Relaxed structures: La3Rh2NiSn3

Films of La3Rh2NiSn3 with (10-10) faces were cut to different thicknesses. Each has the bulk's composition, and bare surfaces. Indices refer to the conventional cell of the ordered crystal (P-62m). The in-plane lattice was held at the bulk's, and all atoms relaxed.

The (10-10) surface of La3Rh2NiSn3 (P-62m), 6.5 Å film, relaxed in r2SCAN:
9
Lattice="4.1282 0 0 0 7.5495 0 0 0 18.3774" pbc="T T F"
La 0 2.051 6.63
Rh 2.064 0.141 7.29
Sn 2.064 4.714 7.58
Sn 2.064 2.042 9.189
Ni 0 3.71 9.189
La 0 6.86 9.189
Sn 2.064 4.714 10.797
Rh 2.064 0.141 11.087
La 0 2.051 11.748

The (10-10) surface of La3Rh2NiSn3 (P-62m), 6.5 Å film, relaxed in PBEsol:
9
Lattice="4.1016 0 0 0 7.4456 0 0 0 18.3774" pbc="T T F"
La 0 2.01 6.652
Rh 2.051 0.119 7.303
Sn 2.051 4.664 7.576
Sn 2.051 2.017 9.189
Ni 0 3.679 9.189
La 0 6.779 9.189
Sn 2.051 4.664 10.801
Rh 2.051 0.119 11.074
La 0 2.01 11.726

The (10-10) surface of La3Rh2NiSn3 (P-62m), 12.9 Å film, relaxed in r2SCAN:
18
Lattice="4.1282 0 0 0 7.5495 0 0 0 24.8314" pbc="T T F"
La 0 2.088 6.618
Rh 2.064 0.16 7.27
Sn 2.064 4.679 7.451
La 0 6.878 9.103
Sn 2.064 1.996 9.243
Ni 0 3.747 9.166
Sn 2.064 4.697 10.669
Rh 2.064 7.532 11.33
La 0 2.196 11.925
La 0 5.971 12.906
Rh 2.064 3.758 13.501
Sn 2.064 0.922 14.163
Sn 2.064 5.771 15.588
La 0 3.103 15.728
Ni 0 7.522 15.665
Sn 2.064 0.904 17.38
Rh 2.064 3.935 17.561
La 0 5.863 18.214

The (10-10) surface of La3Rh2NiSn3 (P-62m), 12.9 Å film, relaxed in PBEsol:
18
Lattice="4.1016 0 0 0 7.4456 0 0 0 24.8314" pbc="T T F"
La 0 2.038 6.686
Rh 2.051 0.131 7.33
Sn 2.051 4.631 7.49
Ni 0 3.704 9.198
La 0 6.789 9.159
Sn 2.051 1.965 9.285
Sn 2.051 4.639 10.705
Rh 2.051 7.433 11.351
La 0 2.176 11.923
La 0 5.899 12.908
Rh 2.051 3.71 13.48
Sn 2.051 0.916 14.126
Sn 2.051 5.688 15.547
Ni 0 7.427 15.633
La 0 3.066 15.672
Sn 2.051 0.908 17.341
Rh 2.051 3.853 17.502
La 0 5.761 18.145

The (10-10) surface of La3Rh2NiSn3 (P-62m), 19.4 Å film, relaxed in r2SCAN:
27
Lattice="4.1282 0 0 0 7.5495 0 0 0 31.2854" pbc="T T F"
La 0 2.082 6.569
Rh 2.064 0.161 7.214
Sn 2.064 4.673 7.416
Ni 0 3.747 9.126
La 0 6.873 9.061
Sn 2.064 1.988 9.195
Sn 2.064 4.702 10.635
Rh 2.064 7.542 11.307
La 0 2.205 11.859
La 0 5.968 12.894
Rh 2.064 3.778 13.478
Sn 2.064 0.902 14.079
Ni 0 0.002 15.643
La 0 3.157 15.643
Sn 2.064 5.744 15.643
Sn 2.064 0.902 17.206
Rh 2.064 3.778 17.807
La 0 5.968 18.392
La 0 2.205 19.426
Rh 2.064 7.542 19.978
Sn 2.064 4.702 20.65
Sn 2.064 1.988 22.09
Ni 0 3.747 22.159
La 0 6.873 22.224
Sn 2.064 4.673 23.87
Rh 2.064 0.161 24.072
La 0 2.082 24.716

The (10-10) surface of La3Rh2NiSn3 (P-62m), 19.4 Å film, relaxed in PBEsol:
27
Lattice="4.1016 0 0 0 7.4456 0 0 0 31.2854" pbc="T T F"
La 0 2.03 6.684
Rh 2.051 0.129 7.321
Sn 2.051 4.624 7.499
Ni 0 3.703 9.203
La 0 6.784 9.164
Sn 2.051 1.956 9.283
Sn 2.051 4.643 10.717
Rh 2.051 7.439 11.364
La 0 2.183 11.906
La 0 5.892 12.939
Rh 2.051 3.73 13.501
Sn 2.051 0.901 14.089
Ni 0 0.002 15.643
La 0 3.11 15.643
Sn 2.051 5.652 15.643
Sn 2.051 0.901 17.196
Rh 2.051 3.73 17.785
La 0 5.892 18.347
La 0 2.183 19.38
Rh 2.051 7.439 19.921
Sn 2.051 4.643 20.568
Sn 2.051 1.956 22.002
Ni 0 3.703 22.082
La 0 6.784 22.122
Sn 2.051 4.624 23.786
Rh 2.051 0.129 23.964
La 0 2.03 24.601
